MoReTe4 (C2/m)

The starting structure is that of MoTe2 (P6_3/mmc), with 1/2 of the Mo replaced by Re in one ordered arrangement.

Method
rev-vdW-DF2: plane-wave DFT (VASP), gave the structure

Computing times, on virtual CPUs of a shared server
Method | k-points | One run
rev-vdW-DF2 (VASP) | 8×5×8 | 4.3 min on 16 CPUs
r2SCAN+rVV10 (VASP) | 8×5×8 | 19 min on 6 CPUs
One run is the wall time to compute the 12-atom cell from scratch, at fixed geometry with those k-points, plus any analysis of its bands, orbitals and charges, which differs between methods.

A machine-learned potential finds that this structure, once disturbed, distorts and gains at least 7 meV per atom. The density of states is a broadened average over interpolated bands, and can be 20% or more from the value at the Fermi level itself.

Structure
The crystal is monoclinic, C2/m (No. 12), with a = 29.299 Å, b = 3.418 Å, c = 6.209 Å, β = 100.9°. Its sites are Mo 4i (0.1243, 0, 0.409); Te 4i (0.0676, 0, 0.731), 4i (0.3061, 0, 0.649), 4i (0.5542, 0, 0.229), 4i (0.8191, 0, 0.166); Re 4i (0.6239, 0, 0.008).

Properties
Formation energy (eV/atom): rev-vdW-DF2 gives −0.043
Volume per atom (Å³): rev-vdW-DF2 gives 25.44
Density of states within 0.4 eV of E_F (states/eV per atom): rev-vdW-DF2 gives 0.39

It has no band gap in rev-vdW-DF2, and the states at the Fermi level are mainly Re d and Mo d. In Quantum ESPRESSO, rev-vdW-DF2 gives a formation energy of −0.001 eV/atom.